Computed properties of Cu2ZnI4 (Fmm2)

This crystal was derived from Cu2CoI4 (I-42m; itself a constructed crystal) by replacing Co by Zn.

We optimised the atoms and lattice with plane-wave r2SCAN in VASP, keeping the symmetry. We then ran the hybrid HSE06 (VASP) on the result. For comparison we relaxed it with PBEsol (GPAW) and the machine-learned potential MACE-MPA-0+D3(BJ).

Computing times, on virtual CPUs of a shared AMD EPYC server
Method | k-points | One run
r2SCAN (VASP) | 4×4×3 | not given
r2SCAN (GPAW) | 4×4×3 | 38 min on 8 CPUs
PBEsol (GPAW) | 4×4×3 | 7.9 min on 8 CPUs
TPSS (VASP) | 4×4×3 | not given
r2SCAN-L (VASP) | 4×4×3 | not given
HSE06 (VASP) | 2×2×2 | not given
SCAN0 (VASP) | 2×2×2 | not given
MACE-MPA-0+D3(BJ) | n/a | under 1 s on 1 CPU
One run is the wall time to compute the 14-atom cell from scratch, at fixed geometry with those k-points, plus any analysis of its bands, orbitals and charges, which differs between methods.

To within 0.02 Å, the relaxed crystal has the higher symmetry I-42m. In a test of crystals so near a higher symmetry, about one in twenty had stopped over 1 meV per atom short of its minimum. Spin-orbit coupling is left out of the properties listed below, though the crystal holds I. The formation energy's elemental references include the I2 molecule.

Orthorhombic, Fmm2 (No. 42), with a = 8.583 Å, b = 8.585 Å, c = 11.907 Å
Zn 4a (0, 0, 0.9997)
Cu 8b (1/4, 1/4, 0.2501)
I 8d (0.253, 0, 0.1249), 8c (0, 0.247, 0.3751)

Zn has 4 I at 2.63 Å; Cu has 4 I at 2.61 Å.

At 0 K, MACE-MPA-0+D3(BJ) finds no imaginary vibration at the zone centre.

Property | r2SCAN | HSE06 | PBEsol | MACE-MPA-0+D3(BJ)
Band gap (eV) | 2.13 | 3.07 | 1.64 | n/a
Formation energy (eV/atom) | −0.556 | n/a | −0.497 | −0.562
Volume per atom (Å³) | 31.33 | n/a | 30.05 | 30.13
Bulk modulus (GPa) | n/a | n/a | n/a | 25
Harmonic-mean electron mass (m_e) | 0.264 | n/a | 0.215 | n/a
Harmonic-mean hole mass (m_e) | 0.69 | n/a | 0.54 | n/a

In r2SCAN the valence edge is mainly Cu d and I p; the conduction edge is mainly I s and Zn s. SCAN0 typically makes a semiconductor's gap 0.7 eV too wide. The hybrid SCAN0 in the program VASP disagrees on the band gap, giving 3.97 eV.

The measured band gap is 3.1 eV (Yamada et al., 2022; on deposited layers), while HSE06 gives 3.07 eV.